Crystal record: Na3Mn2SbO6 (C2/m)

The starting structure is Materials Project mp-985626.

VASP relaxed the atoms and the lattice in PBE+U, with PBE PAW potentials (O, Na_pv, Mn_pv, Sb), a 520 eV cutoff, Gaussian smearing of 0.05 eV, U = 3.9 eV on Mn d and 5×5×4 k-points along the computed cell's own vectors. r2SCAN was run once at that geometry, with no U, from the same starting spins. The spins are collinear and spin–orbit coupling is left out, so no moment has an orbital part. An atom's moment is the part within a sphere round it, so the atoms' moments needn't add up to the cell's. In a test, such moments on V to Ni lay typically 0.2 to 0.4 μB from measured ordered moments. In a test, a search of spin orders like the one below ended with antiparallel spins for three in four known antiferromagnets, and with parallel ones for seven in eight ferromagnets.

Computing times, on virtual CPUs of a shared Intel Xeon server
Method | k-points | Work | Runs | Total CPU time
PBE+U (VASP) | 5×5×4 | 1 cell of 12 atoms, relaxed | 7 | 69 min
r2SCAN (VASP) | 5×5×4 | 1 cell of 12 atoms, fixed geometry | 1 | 16 min
A total includes any relaxation, mostly from another method's geometry, and further runs for band edges, spin states, other properties or references, whose cells and meshes can differ.

The PBE+U formation energy is against the pure elements, each relaxed by the same method but with no U on Mn. It includes the fitted corrections of Wang et al. (2021) that the Materials Project uses: −0.687 eV for each O and −1.668 eV for each Mn. In a test on known compounds, such values lay typically 0.05 eV per atom from measured enthalpies, and over 0.18 in one case of ten. It doesn't show whether the crystal is stable against other compounds.

The crystal is monoclinic (C2/m). Its 12-atom cell in fractional coordinates:
a, b, c = 5.557, 5.557, 5.789 Å; α, β, γ = 99.41°, 99.41°, 119.86°
O 0.764 0.764 0.2051
O 0.236 0.236 0.7949
O 0.9307 0.6244 0.7905
O 0.6244 0.9307 0.7905
O 0.3756 0.0693 0.2095
O 0.0693 0.3756 0.2095
Na 0.5 0.5 0.5
Na 0.83 0.17 0.5
Na 0.17 0.83 0.5
Mn 0.3335 0.6665 0
Mn 0.6665 0.3335 0
Sb 0 0 0

Spin moments in μB, in the same order of atoms:
PBE+U: 0.00 0.00 0.00 0.00 0.00 0.00 0.00 0.00 0.00 4.60 −4.60 0.00
r2SCAN: 0.00 0.00 0.00 0.00 0.00 0.00 0.00 0.00 0.00 4.52 −4.52 0.00

Property | Method and value
Net spin moment of the 12-atom cell | PBE+U gives 0.00 μB, r2SCAN gives 0.00 μB
Formation energy | PBE+U gives −2.038 eV/atom
Volume | PBE+U gives 12.21 Å³ per atom

In PBE+U the state given has antiparallel spins that cancel, and a gap at the computed k-points. Its spins started with sizes of 5 μB on Mn. The crystal was first relaxed from a start with parallel spins, and two other patterns of signs were then tried at that geometry. The lower lay 21 meV per atom of Mn below the first state, so it was relaxed in its turn and is the one given. The first had parallel spins, with a net moment of 10.00 μB for this cell. An order that wasn't tried may lie lower. The relaxation kept the symmetry of the atoms and their starting spins. Any distortions of under 0.02 Å were then averaged out.